Relaxed structures: W2Mo3S6Se4

Sheets with different numbers of layers were taken from layered W2Mo3S6Se4, stacked as in the bulk. Each sheet stands free in vacuum, and its atoms and in-plane lattice relaxed.

A sheet of W2Mo3S6Se4 (Cm), 1 layer, relaxed in r2SCAN+D3(BJ):
15
Lattice="3.2244 0 0 -1.6122 13.9415 0 0 0 16.5061" pbc="T T F"
Se 1.612 6.506 6.519
Se 1.612 12.093 6.628
S 1.612 0.95 6.719
S 0 3.683 6.686
S 0 9.296 6.781
W 1.612 2.792 8.243
Mo 0 5.544 8.212
Mo 0 0.064 8.278
W 1.612 8.332 8.274
Mo 0 11.151 8.317
S 1.612 6.448 9.747
S 1.612 0.989 9.814
S 0 3.717 9.781
Se 0 9.241 9.995
Se 1.612 12.137 9.979

A sheet of W2Mo3S6Se4 (Cm), 1 layer, relaxed in rVV10:
15
Lattice="3.2682 0 0 -1.6341 14.1281 0 0 0 16.5061" pbc="T T F"
Se 1.634 6.592 6.484
Se 1.634 12.256 6.597
S 1.634 0.962 6.697
S 0 3.732 6.663
S 0 9.421 6.76
W 1.634 2.83 8.243
Mo 0 5.617 8.211
Mo 0 0.067 8.278
W 1.634 8.442 8.273
Mo 0 11.3 8.319
S 1.634 1.003 9.836
S 0 3.767 9.803
S 1.634 6.534 9.766
Se 0 9.365 10.03
Se 1.634 12.301 10.012

A sheet of W2Mo3S6Se4 (Cm), 2 layers, relaxed in r2SCAN+D3(BJ):
30
Lattice="3.2243 0 0 -1.6121 13.9396 0 0 0 22.8767" pbc="T T F"
Se 1.612 6.486 6.537
Se 1.612 12.091 6.61
S 1.612 0.955 6.726
S 0 3.676 6.715
S 0 9.279 6.774
Mo 0 5.536 8.237
Mo 0 0.055 8.274
W 1.612 2.785 8.27
W 1.612 8.323 8.275
Mo 0 11.144 8.297
S 1.612 0.964 9.817
S 0 3.711 9.81
S 1.612 6.45 9.766
Se 0 9.249 9.983
Se 1.612 12.12 9.961
Se 0 1.799 12.89
Se 0 7.379 12.99
S 1.612 4.587 13.138
S 1.612 10.188 13.086
S 0 12.924 13.06
Mo 1.612 0.841 14.585
W 0 3.627 14.636
Mo 0 9.297 14.639
W 1.612 12.029 14.613
Mo 1.612 6.441 14.677
S 0 1.749 16.117
S 1.612 10.219 16.176
S 0 12.952 16.152
Se 0 7.428 16.338
Se 1.612 4.536 16.356

A sheet of W2Mo3S6Se4 (Cm), 2 layers, relaxed in rVV10:
30
Lattice="3.2709 0 0 -1.6355 14.1387 0 0 0 22.8767" pbc="T T F"
Se 1.635 6.576 6.489
Se 1.635 12.266 6.561
S 1.635 0.971 6.688
S 0 3.728 6.679
S 0 9.411 6.737
Mo 0 5.614 8.222
Mo 0 0.059 8.257
W 1.635 2.825 8.257
W 1.635 8.441 8.259
Mo 0 11.304 8.28
S 1.635 0.977 9.824
S 0 3.764 9.821
S 1.635 6.542 9.772
Se 0 9.382 10.001
Se 1.635 12.295 9.976
Se 0 1.823 12.868
Se 0 7.484 12.973
S 1.635 4.653 13.13
S 1.635 10.334 13.08
S 0 13.107 13.054
Mo 1.635 0.852 14.599
W 0 3.678 14.649
W 1.635 12.201 14.631
Mo 1.635 6.532 14.694
Mo 0 9.43 14.655
S 0 1.774 16.151
S 1.635 10.364 16.215
S 0 13.137 16.191
Se 1.635 4.6 16.404
Se 0 7.534 16.386
